Relaxed structures: TiCrAlC

One point defect at a time was put into TiCrAlC: C vacancy; Al vacancy (next to 6 Al and 6 Cr); Al-on-Cr antisite. The perfect cell has 32 atoms. Its lattice was held, and the atoms relaxed.

TiCrAlC (P-6m2), relaxed in r2SCAN:
{"group": "P-6m2", "cell": {"a": 2.931, "c": 13.177}, "sites": [["Al", "1b", 0, 0, 0.5], ["Al", "1e", "2/3", "1/3", 0], ["C", "2h", "1/3", "2/3", 0.2346], ["Cr", "2g", 0, 0, 0.1576], ["Ti", "2i", "2/3", "1/3", 0.3259]]}

TiCrAlC (P-6m2), relaxed in PBEsol:
{"group": "P-6m2", "cell": {"a": 2.917, "c": 13.11}, "sites": [["Al", "1b", 0, 0, 0.5], ["Al", "1e", "2/3", "1/3", 0], ["C", "2h", "1/3", "2/3", 0.2347], ["Cr", "2g", 0, 0, 0.1577], ["Ti", "2i", "2/3", "1/3", 0.3257]]}

A neutral C vacancy in TiCrAlC (P-6m2), 32-atom cell, spin-polarized, relaxed in r2SCAN:
{"group": "P3m1", "cell": {"a": 5.862, "c": 13.177}, "sites": [["Al", "1b", "1/3", "2/3", 0.5006], ["Al", "1c", "2/3", "1/3", 0.9991], ["Al", "3d", 0.1665, 0.333, 0.0005], ["Al", "3d", 0.3333, 0.1667, 0.4999], ["C", "1a", 0, 0, 0.7646], ["C", "3d", 0.0031, 0.5015, 0.2358], ["C", "3d", 0.5001, 0.0002, 0.7639], ["Cr", "1b", "1/3", "2/3", 0.1599], ["Cr", "1b", "1/3", "2/3", 0.8393], ["Cr", "3d", 0.3342, 0.1671, 0.8401], ["Cr", "3d", 0.3354, 0.1677, 0.1587], ["Ti", "1c", "2/3", "1/3", 0.3281], ["Ti", "1c", "2/3", "1/3", 0.6716], ["Ti", "3d", 0.1664, 0.3328, 0.6711], ["Ti", "3d", 0.1693, 0.3386, 0.3307]]}

A neutral C vacancy in TiCrAlC (P-6m2), 32-atom cell, spin-polarized, relaxed in PBEsol:
{"group": "P3m1", "cell": {"a": 5.834, "c": 13.11}, "sites": [["Al", "1b", "1/3", "2/3", 0.4997], ["Al", "1c", "2/3", "1/3", 0.0006], ["Al", "3d", 0.1669, 0.3337, 0.0001], ["Al", "3d", 0.3324, 0.1662, 0.5002], ["C", "1a", 0, 0, 0.7659], ["C", "3d", 0.0001, 0.5, 0.2342], ["C", "3d", 0.0002, 0.5001, 0.7657], ["Cr", "1b", "1/3", "2/3", 0.1586], ["Cr", "1b", "1/3", "2/3", 0.842], ["Cr", "3d", 0.3333, 0.1666, 0.8431], ["Cr", "3d", 0.3461, 0.1731, 0.1548], ["Ti", "1c", "2/3", "1/3", 0.3261], ["Ti", "1c", "2/3", "1/3", 0.6753], ["Ti", "3d", 0.1665, 0.3331, 0.6745], ["Ti", "3d", 0.1676, 0.3352, 0.3264]]}

A neutral Al vacancy (next to 6 Al and 6 Cr) in TiCrAlC (P-6m2), 32-atom cell, spin-polarized, relaxed in r2SCAN:
{"group": "P-6m2", "cell": {"a": 5.862, "c": 13.177}, "sites": [["Al", "1d", "1/3", "2/3", 0.5], ["Al", "3j", 0.1663, 0.3327, 0], ["Al", "3k", 0.335, 0.1675, 0.5], ["C", "2g", 0, 0, 0.2386], ["C", "6n", 0.0007, 0.5003, 0.2341], ["Cr", "2h", "1/3", "2/3", 0.1592], ["Cr", "6n", 0.325, 0.1625, 0.1604], ["Ti", "2i", "2/3", "1/3", 0.3269], ["Ti", "6n", 0.1681, 0.3361, 0.3294]]}

A neutral Al vacancy (next to 6 Al and 6 Cr) in TiCrAlC (P-6m2), 32-atom cell, spin-polarized, relaxed in PBEsol:
{"group": "P-6m2", "cell": {"a": 5.834, "c": 13.11}, "sites": [["Al", "1d", "1/3", "2/3", 0.5], ["Al", "3j", 0.1681, 0.3362, 0], ["Al", "3k", 0.3332, 0.1666, 0.5], ["C", "2g", 0, 0, 0.2327], ["C", "6n", 0.5004, 0.0009, 0.2329], ["Cr", "2h", "1/3", "2/3", 0.1572], ["Cr", "6n", 0.3301, 0.165, 0.1567], ["Ti", "2i", "2/3", "1/3", 0.3236], ["Ti", "6n", 0.1669, 0.3337, 0.3249]]}

A neutral Al-on-Cr antisite in TiCrAlC (P-6m2), 32-atom cell, spin-polarized, relaxed in r2SCAN (doubtful):
{"group": "P3m1", "cell": {"a": 5.862, "c": 13.177}, "sites": [["Al", "1a", 0, 0, 0.1592], ["Al", "1a", 0, 0, 0.4998], ["Al", "1b", "1/3", "2/3", 0.0001], ["Al", "3d", 0.3415, 0.1707, 0.997], ["Al", "3d", 0.5004, 0.0008, 0.5003], ["C", "1c", "2/3", "1/3", 0.2346], ["C", "1c", "2/3", "1/3", 0.7622], ["C", "3d", 0.1672, 0.3343, 0.7626], ["C", "3d", 0.1707, 0.3414, 0.2411], ["Cr", "1a", 0, 0, 0.8447], ["Cr", "3d", 0.0016, 0.5008, 0.1596], ["Cr", "3d", 0.5019, 0.0038, 0.8395], ["Ti", "1b", "1/3", "2/3", 0.33], ["Ti", "1b", "1/3", "2/3", 0.6712], ["Ti", "3d", 0.3316, 0.1658, 0.6709], ["Ti", "3d", 0.3323, 0.1661, 0.3285]]}

A neutral Al-on-Cr antisite in TiCrAlC (P-6m2), 32-atom cell, spin-polarized, relaxed in PBEsol:
{"group": "P3m1", "cell": {"a": 5.834, "c": 13.11}, "sites": [["Al", "1a", 0, 0, 0.1574], ["Al", "1a", 0, 0, 0.5001], ["Al", "1b", "1/3", "2/3", 0.9998], ["Al", "3d", 0.3387, 0.1694, 0.9949], ["Al", "3d", 0.5002, 0.0003, 0.5008], ["C", "1c", "2/3", "1/3", 0.2336], ["C", "1c", "2/3", "1/3", 0.7639], ["C", "3d", 0.1665, 0.333, 0.764], ["C", "3d", 0.1711, 0.3421, 0.2391], ["Cr", "1a", 0, 0, 0.842], ["Cr", "3d", 0.001, 0.5005, 0.8404], ["Cr", "3d", 0.0064, 0.5032, 0.1601], ["Ti", "1b", "1/3", "2/3", 0.331], ["Ti", "1b", "1/3", "2/3", 0.6721], ["Ti", "3d", 0.3331, 0.1666, 0.6736], ["Ti", "3d", 0.3332, 0.1666, 0.3271]]}
